Relaxed structures: CuSbS2

A uniaxial stress strained CuSbS2 along [001]. Positive strain is tensile. The atoms and the rest of the lattice relaxed, so that the only stress is the imposed one.

CuSbS2 (Pnma), relaxed in RPBE (SIESTA):
{"group": "Pnma", "cell": {"a": 6.251, "b": 3.897, "c": 14.632}, "sites": [["Cu", "4c", 0.2432, 0.25, 0.1715], ["S", "4c", 0.1296, 0.75, 0.8232], ["S", "4c", 0.1301, 0.25, 0.5959], ["Sb", "4c", 0.2341, 0.25, 0.9389]]}

CuSbS2 (Pnma), -0.5% uniaxial strain along [001], relaxed in PBEsol (VASP):
{"group": "Pnma", "cell": {"a": 6.017, "b": 3.773, "c": 14.068}, "sites": [["Cu", "4c", 0.2478, 0.75, 0.6713], ["S", "4c", 0.1226, 0.75, 0.8228], ["S", "4c", 0.1243, 0.25, 0.596], ["Sb", "4c", 0.2215, 0.25, 0.942]]}

CuSbS2 (Pnma), -0.5% uniaxial strain along [001], relaxed in RPBE (SIESTA):
{"group": "Pnma", "cell": {"a": 6.258, "b": 3.903, "c": 14.567}, "sites": [["Cu", "4c", 0.244, 0.25, 0.1715], ["S", "4c", 0.1285, 0.75, 0.8235], ["S", "4c", 0.1291, 0.25, 0.5961], ["Sb", "4c", 0.2335, 0.25, 0.9395]]}

CuSbS2 (Pnma), +0.5% uniaxial strain along [001], relaxed in PBEsol (VASP):
{"group": "Pnma", "cell": {"a": 6.005, "b": 3.758, "c": 14.209}, "sites": [["Cu", "4c", 0.2483, 0.75, 0.6717], ["S", "4c", 0.1242, 0.75, 0.8222], ["S", "4c", 0.126, 0.25, 0.5956], ["Sb", "4c", 0.222, 0.25, 0.9408]]}

CuSbS2 (Pnma), +0.5% uniaxial strain along [001], relaxed in RPBE (SIESTA):
{"group": "Pnma", "cell": {"a": 6.243, "b": 3.89, "c": 14.713}, "sites": [["Cu", "4c", 0.2424, 0.25, 0.1715], ["S", "4c", 0.131, 0.75, 0.8228], ["S", "4c", 0.1315, 0.25, 0.5956], ["Sb", "4c", 0.2347, 0.25, 0.9381]]}

CuSbS2 (Pnma), +1% uniaxial strain along [001], relaxed in PBEsol (VASP):
{"group": "Pnma", "cell": {"a": 5.998, "b": 3.751, "c": 14.28}, "sites": [["Cu", "4c", 0.2486, 0.75, 0.6718], ["S", "4c", 0.125, 0.75, 0.822], ["S", "4c", 0.1268, 0.25, 0.5955], ["Sb", "4c", 0.2224, 0.25, 0.9403]]}

CuSbS2 (Pnma), +1% uniaxial strain along [001], relaxed in RPBE (SIESTA):
{"group": "Pnma", "cell": {"a": 6.237, "b": 3.884, "c": 14.786}, "sites": [["Cu", "4c", 0.2416, 0.25, 0.1714], ["S", "4c", 0.1323, 0.75, 0.8223], ["S", "4c", 0.1328, 0.25, 0.5954], ["Sb", "4c", 0.2354, 0.25, 0.9373]]}

CuSbS2 (Pnma), +1% uniaxial strain along [001], other dimensions held, relaxed in PBEsol (VASP):
{"group": "Pnma", "cell": {"a": 6.01, "b": 3.765, "c": 14.28}, "sites": [["Cu", "4c", 0.2487, 0.75, 0.6717], ["S", "4c", 0.1247, 0.75, 0.822], ["S", "4c", 0.1269, 0.25, 0.5958], ["Sb", "4c", 0.2232, 0.25, 0.94]]}

CuSbS2 (Pnma), +1% uniaxial strain along [001], other dimensions held, relaxed in RPBE (SIESTA):
{"group": "Pnma", "cell": {"a": 6.251, "b": 3.897, "c": 14.786}, "sites": [["Cu", "4c", 0.2414, 0.25, 0.1714], ["S", "4c", 0.1321, 0.75, 0.8224], ["S", "4c", 0.1329, 0.25, 0.5958], ["Sb", "4c", 0.2365, 0.25, 0.9371]]}
